Al2Si2O7 (P21/c)

This crystal was modelled from Y2Si2O7 (P21/c) by replacing Y by Al.

The geometry is from r2SCAN (VASP, 520 eV cutoff) under symmetry constraints. Single-point runs followed with the hybrid HSE06 (VASP). Values from PBEsol (VASP) follow a separate relaxation.

Computing times, on virtual CPUs of a shared Intel Xeon server
Method | k-points | One run
r2SCAN (VASP) | 5×2×4 | not given
r2SCAN (GPAW) | 5×2×4 | 5.2 min on 8 CPUs
PBEsol (VASP) | 5×2×4 | not given
mBJ (VASP) | 5×2×4 | not given
DD-r2SCANH (VASP) | 3×1×2 | not given
HSE06 (VASP) | 4×2×3 | not given
One run is the wall time to compute the 22-atom cell from scratch, at fixed geometry with those k-points, plus any analysis of its bands, orbitals and charges, which differs between methods. One run of DD-r2SCANH (VASP) leaves out the run for its permittivity. Semilocal runs correct the energies, forces and stresses of HSE06 (VASP) for a coarse k-mesh, and a single run's time leaves them out.

The HSE06 k-mesh is coarse, which can put its gap about 0.05 eV off.

data_Al2Si2O7
_symmetry_space_group_name_H-M 'P21/c'
_symmetry_Int_Tables_number 14
_cell_length_a 4.738
_cell_length_b 9.296
_cell_length_c 5.343
_cell_angle_alpha 90
_cell_angle_beta 103.71
_cell_angle_gamma 90
loop_
_atom_site_label
_atom_site_fract_x
_atom_site_fract_y
_atom_site_fract_z
O1 0 0 0
O2 0.1052 0.7894 0.3177
O3 0.2998 0.5005 0.1539
O4 0.4127 0.2953 0.4999
Si1 0.1543 0.3995 0.3283
Al1 0.3446 0.6873 0.1537

Al has 5 O at 1.75 to 1.94 Å; Si has 4 O at 1.59 to 1.66 Å.

Band gap (eV): r2SCAN gives 5.97, HSE06 gives 7.09, PBEsol gives 5.00
Formation energy (eV/atom): r2SCAN gives −3.167, PBEsol gives −2.962
Volume per atom (Å³): r2SCAN gives 10.39, PBEsol gives 10.47
Bulk modulus (GPa): PBEsol gives 139
Harmonic-mean electron mass (m_e): r2SCAN gives 0.431, PBEsol gives 0.420
Shear modulus (GPa): PBEsol gives 80

In r2SCAN the gap is nearly direct; the valence edge is mainly O p; the conduction edge is mainly O s and Al s. The hybrid DD-r2SCANH in the program VASP disagrees on the band gap, giving 9.18 eV. TASK in the program GPAW has no result, as it didn't converge within the allowed steps.

At 0 K, PBEsol finds no imaginary vibration at the zone centre.